Crystal record: Ga4Al3Zn (Cm)

This crystal was built from GaAl (Aem2; itself made from Ga by substitution) by replacing 25% of the Al by Zn in an ordered pattern.

VASP relaxed the cell in PBE, with PBE PAW potentials (Al, Zn, Ga_d), a 450 eV cutoff, Gaussian smearing of 0.1 eV. A copy was also relaxed with the machine-learned potential PET-MAD-S 1.6.

Computing times, on virtual CPUs of a shared server
Method | k-points | One run
PBE (VASP) | 8×8×8 | 3.7 min on 2 CPUs
PET-MAD-S 1.6 | n/a | under 1 s on 1 CPU
One run is the wall time to compute the 8-atom cell from scratch, at fixed geometry with those k-points, plus any analysis of its bands, orbitals and charges, which differs between methods.

The density of states is a broadened average over interpolated bands, and can be 20% or more from the value at the Fermi level itself.

Method | Formation energy (eV/atom) | Volume per atom (Å³) | Bulk modulus (GPa) | Density of states within 0.4 eV of E_F (states/eV per atom)
PBE | 0.056 | 19.64 | n/a | 0.25
PET-MAD-S 1.6 | 0.044 | 18.92 | 67 | n/a

It has no band gap in PBE.

At 0 K, PET-MAD-S 1.6 finds no imaginary vibration in a supercell of 64 atoms. In PBE it is unstable against its elements.

The crystal is monoclinic (Cm). Its primitive cell in POSCAR format:
Ga4Al3Zn
1.0
0 -4.2924 0
-4.572 2.1462 -3.9783
4.5974 -2.1462 -4.0079
Zn Al Ga
1 3 4
Direct
0.5894 0.9326 0.2538
0.0985 0.4432 0.7462
0.9086 0.7599 0.4428
0.4075 0.2537 0.9387
0.3452 0.4999 0.3096
0.8392 0.9966 0.8182
0.1549 0.8122 0.0024
0.6567 0.3019 0.4885